Relaxed structures: Ca2V2O7

Biaxial strain was applied to Ca2V2O7 in the (001) plane. Positive strain is tensile. The atoms and the rest of the lattice relaxed, so that the only stress is the imposed one.

Ca2V2O7 (P-1), relaxed in r2SCAN:
{"group": "P-1", "cell": {"a": 6.662, "b": 6.942, "c": 7.023, "alpha": 85.81, "beta": 63.82, "gamma": 82.67}, "sites": [["Ca", "2i", 0.236, 0.4483, 0.2375], ["Ca", "2i", 0.244, 0.841, 0.8291], ["O", "2i", 0.0383, 0.9041, 0.6298], ["O", "2i", 0.1401, 0.1808, 0.9211], ["O", "2i", 0.1557, 0.4467, 0.6036], ["O", "2i", 0.2546, 0.7864, 0.1711], ["O", "2i", 0.3643, 0.506, 0.8604], ["O", "2i", 0.3886, 0.1296, 0.2379], ["O", "2i", 0.4524, 0.8002, 0.4363], ["V", "2i", 0.2246, 0.9494, 0.3446], ["V", "2i", 0.3021, 0.3334, 0.7337]]}

Ca2V2O7 (P-1), -1% biaxial strain in the (001) plane, relaxed in r2SCAN:
{"group": "P-1", "cell": {"a": 6.595, "b": 6.874, "c": 7.034, "alpha": 85.81, "beta": 64.42, "gamma": 82.68}, "sites": [["Ca", "2i", 0.2336, 0.4448, 0.2362], ["Ca", "2i", 0.2422, 0.8415, 0.8295], ["O", "2i", 0.0374, 0.8994, 0.6282], ["O", "2i", 0.1407, 0.1818, 0.9216], ["O", "2i", 0.1563, 0.4472, 0.6017], ["O", "2i", 0.2511, 0.7853, 0.1716], ["O", "2i", 0.3669, 0.5075, 0.8593], ["O", "2i", 0.3919, 0.1278, 0.2341], ["O", "2i", 0.4523, 0.8008, 0.4373], ["V", "2i", 0.225, 0.9481, 0.3441], ["V", "2i", 0.3032, 0.334, 0.7331]]}

Ca2V2O7 (P-1), -1% biaxial strain in the (001) plane, relaxed in PBEsol:
{"group": "P-1", "cell": {"a": 6.571, "b": 6.854, "c": 7.017, "alpha": 85.58, "beta": 64.49, "gamma": 82.36}, "sites": [["Ca", "2i", 0.2358, 0.4489, 0.2373], ["Ca", "2i", 0.2423, 0.8411, 0.8298], ["O", "2i", 0.0389, 0.8999, 0.6285], ["O", "2i", 0.1389, 0.1798, 0.921], ["O", "2i", 0.1541, 0.4486, 0.6023], ["O", "2i", 0.2535, 0.7869, 0.1696], ["O", "2i", 0.3651, 0.507, 0.8615], ["O", "2i", 0.3914, 0.131, 0.2351], ["O", "2i", 0.4522, 0.8009, 0.4375], ["V", "2i", 0.2251, 0.9499, 0.344], ["V", "2i", 0.302, 0.3336, 0.734]]}

Ca2V2O7 (P-1), +1% biaxial strain in the (001) plane, relaxed in r2SCAN:
{"group": "P-1", "cell": {"a": 6.728, "b": 7.011, "c": 7.012, "alpha": 85.81, "beta": 82.68, "gamma": 63.23}, "sites": [["Ca", "2i", 0.2382, 0.2383, 0.4509], ["Ca", "2i", 0.2456, 0.8291, 0.8408], ["O", "2i", 0.0389, 0.6317, 0.909], ["O", "2i", 0.14, 0.9212, 0.1802], ["O", "2i", 0.1552, 0.6053, 0.4456], ["O", "2i", 0.2576, 0.1708, 0.7868], ["O", "2i", 0.3623, 0.8611, 0.5047], ["O", "2i", 0.3856, 0.2409, 0.1305], ["O", "2i", 0.4524, 0.4357, 0.7994], ["V", "2i", 0.2241, 0.3449, 0.9503], ["V", "2i", 0.3013, 0.7342, 0.3329]]}

Ca2V2O7 (P-1), +1% biaxial strain in the (001) plane, relaxed in PBEsol:
{"group": "P-1", "cell": {"a": 6.703, "b": 6.988, "c": 6.992, "alpha": 85.62, "beta": 82.37, "gamma": 63.27}, "sites": [["Ca", "2i", 0.2402, 0.239, 0.4543], ["Ca", "2i", 0.2459, 0.8294, 0.8406], ["O", "2i", 0.0398, 0.6324, 0.9098], ["O", "2i", 0.1384, 0.9207, 0.1786], ["O", "2i", 0.1531, 0.6056, 0.4467], ["O", "2i", 0.2603, 0.1688, 0.7877], ["O", "2i", 0.3608, 0.863, 0.5044], ["O", "2i", 0.3851, 0.2417, 0.1332], ["O", "2i", 0.452, 0.4362, 0.7995], ["V", "2i", 0.2242, 0.3448, 0.9517], ["V", "2i", 0.3003, 0.7348, 0.3326]]}

Ca2V2O7 (P-1), +2% biaxial strain in the (001) plane, relaxed in r2SCAN:
{"group": "P-1", "cell": {"a": 6.795, "b": 6.997, "c": 7.082, "alpha": 85.83, "beta": 82.68, "gamma": 62.66}, "sites": [["Ca", "2i", 0.2401, 0.239, 0.4529], ["Ca", "2i", 0.2468, 0.8292, 0.8406], ["O", "2i", 0.0388, 0.6334, 0.9129], ["O", "2i", 0.1401, 0.921, 0.1798], ["O", "2i", 0.1552, 0.6066, 0.4445], ["O", "2i", 0.26, 0.1708, 0.7869], ["O", "2i", 0.3606, 0.8616, 0.5034], ["O", "2i", 0.3831, 0.2432, 0.1305], ["O", "2i", 0.4522, 0.4357, 0.7988], ["V", "2i", 0.2235, 0.3453, 0.951], ["V", "2i", 0.301, 0.7343, 0.3324]]}

Ca2V2O7 (P-1), +2% biaxial strain in the (001) plane, relaxed in PBEsol:
{"group": "P-1", "cell": {"a": 6.77, "b": 6.971, "c": 7.062, "alpha": 85.66, "beta": 82.37, "gamma": 62.69}, "sites": [["Ca", "2i", 0.2419, 0.2395, 0.456], ["Ca", "2i", 0.2472, 0.8295, 0.8405], ["O", "2i", 0.0395, 0.6344, 0.9138], ["O", "2i", 0.1386, 0.9207, 0.1784], ["O", "2i", 0.1532, 0.6067, 0.4454], ["O", "2i", 0.2628, 0.1688, 0.7874], ["O", "2i", 0.3593, 0.8633, 0.5031], ["O", "2i", 0.3828, 0.2439, 0.133], ["O", "2i", 0.4516, 0.4363, 0.799], ["V", "2i", 0.2236, 0.3452, 0.9523], ["V", "2i", 0.3, 0.7348, 0.3321]]}

Ca2V2O7 (P-1), +2% biaxial strain in the (001) plane, other dimensions held, relaxed in r2SCAN:
{"group": "P-1", "cell": {"a": 6.795, "b": 7.051, "c": 7.082, "alpha": 85.73, "beta": 82.68, "gamma": 63.36}, "sites": [["Ca", "2i", 0.2409, 0.2409, 0.4584], ["Ca", "2i", 0.2474, 0.8283, 0.8407], ["O", "2i", 0.0423, 0.6303, 0.9124], ["O", "2i", 0.1402, 0.9199, 0.1787], ["O", "2i", 0.1549, 0.6076, 0.4434], ["O", "2i", 0.2582, 0.1701, 0.792], ["O", "2i", 0.3599, 0.8635, 0.5025], ["O", "2i", 0.3799, 0.2457, 0.1341], ["O", "2i", 0.4542, 0.4315, 0.7989], ["V", "2i", 0.2221, 0.3451, 0.9538], ["V", "2i", 0.3004, 0.7363, 0.3313]]}

Ca2V2O7 (P-1), +2% biaxial strain in the (001) plane, other dimensions held, relaxed in PBEsol:
{"group": "P-1", "cell": {"a": 6.77, "b": 7.031, "c": 7.062, "alpha": 85.54, "beta": 82.37, "gamma": 63.42}, "sites": [["Ca", "2i", 0.2427, 0.2415, 0.4617], ["Ca", "2i", 0.2478, 0.8287, 0.8407], ["O", "2i", 0.0432, 0.631, 0.9132], ["O", "2i", 0.1387, 0.9195, 0.1773], ["O", "2i", 0.1533, 0.6076, 0.4443], ["O", "2i", 0.2605, 0.1681, 0.793], ["O", "2i", 0.3585, 0.8653, 0.5023], ["O", "2i", 0.3794, 0.2464, 0.1367], ["O", "2i", 0.4537, 0.4316, 0.7991], ["V", "2i", 0.2222, 0.3449, 0.9551], ["V", "2i", 0.2995, 0.7369, 0.331]]}
